Relaxed structures: Cu2FeSiSe4

In Cu2FeSiSe4, every Fe atom was replaced by Mn, Co, Ni or Zn. Each began in the structure of Cu2FeSiSe4, and the atoms and the lattice relaxed within its symmetry.

Cu2ZnSiSe4 (I-42m), relaxed in PBEsol:
{"group": "I-42m", "cell": {"a": 5.498, "c": 10.972}, "sites": [["Cu", "4d", 0, 0.5, 0.25], ["Se", "8i", 0.2382, 0.2382, 0.6269], ["Si", "2b", 0, 0, 0.5], ["Zn", "2a", 0, 0, 0]]}
